Relaxed structures: Mg2HgZnTe4

In Mg2HgZnTe4, every Hg atom was replaced by Be, Cd or Pb. Each began in the structure of Mg2HgZnTe4, and the atoms and the lattice relaxed within its symmetry.

Mg2PbZnTe4 (R3m), held on the lattice of Mg2HgZnTe4, relaxed in PBE (VASP):
{"group": "R3m", "cell": {"a": 4.568, "c": 44.877}, "sites": [["Mg", "3a", 0, 0, 0.1172], ["Mg", "3a", 0, 0, 0.3729], ["Pb", "3a", 0, 0, 0.878], ["Te", "3a", 0, 0, 0.1781], ["Te", "3a", 0, 0, 0.4342], ["Te", "3a", 0, 0, 0.6895], ["Te", "3a", 0, 0, 0.9493], ["Zn", "3a", 0, 0, 0.6308]]}
